Crystal record: Nb5MnPt4 (P4/mmm)

Nb5MnPt4 was derived from Ti5MnRh4 (P4/mmm) by replacing Ti by Nb, then replacing Rh by Pt.

The geometry is from r2SCAN (our DFT code, 500 eV cutoff) under symmetry constraints. Values from the hybrid HSE06 (our DFT code), PBEsol (our DFT code) and the machine-learned potential PET-OMat-S follow a separate relaxation.

Computing times, on virtual CPUs of a shared AMD EPYC server
Method | k-points | One run
r2SCAN (our DFT code) | 10×10×2 | 49 s on 1 CPU
r2SCAN (GPAW) | 10×10×2 | not given
PBEsol (our DFT code) | 10×10×2 | 35 s on 1 CPU
r2SCAN (our DFT code, second run) | 10×10×2 | 85 s on 1 CPU
HSE06 (our DFT code) | 10×10×2 | 59 s on 6 CPUs
HISS (our DFT code) | 10×10×2 | 73 s on 6 CPUs
PET-OMat-S | n/a | under 1 s on 1 CPU
One run is the wall time to compute the 10-atom cell from scratch, at fixed geometry with those k-points, plus any analysis of its bands, orbitals and charges, which differs between methods.

The properties listed below are for a state with no moment on Mn. The formation energy's elemental references include antiferromagnetic fcc Mn. HSE06 tends to make a metal's bands too wide and its moments too large, so a GGA is often nearer to measurement. The density of states is a broadened average over interpolated bands, and can be 20% or more from the value at the Fermi level itself.

Property | Method and value
Formation energy (eV/atom) | r2SCAN gives −0.494, HSE06 gives −0.425, PBEsol gives −0.507, PET-OMat-S gives −0.483
Volume per atom (Å³) | r2SCAN gives 15.87, HSE06 gives 15.71, PBEsol gives 15.54, PET-OMat-S gives 16.17
Bulk modulus (GPa) | PBEsol gives 246, PET-OMat-S gives 213
Density of states at E_F (states/eV per atom) | r2SCAN gives 0.80, HSE06 gives 0.51, PBEsol gives 0.90

It has no band gap in r2SCAN. It has none in HSE06 or HISS either. With 14×14×3 k-points in place of 10×10×2, r2SCAN gives a density of states at E_F of 0.73 states/eV per atom.

At 0 K, PBEsol finds no imaginary vibration at the zone centre, though PET-OMat-S finds it unstable, with imaginary vibration in a supercell of 40 atoms (down to 37i cm⁻¹).

The crystal is tetragonal (P4/mmm). Its primitive cell in POSCAR format:
Nb5MnPt4
1.0
2.8436 0 0
0 2.8436 0
0 0 19.6217
Nb Mn Pt
5 1 4
Direct
0 0 0
0 0 0.2068
0 0 0.7932
0 0 0.4169
0 0 0.5831
0.5 0.5 0.5
0.5 0.5 0.104
0.5 0.5 0.896
0.5 0.5 0.3091
0.5 0.5 0.6909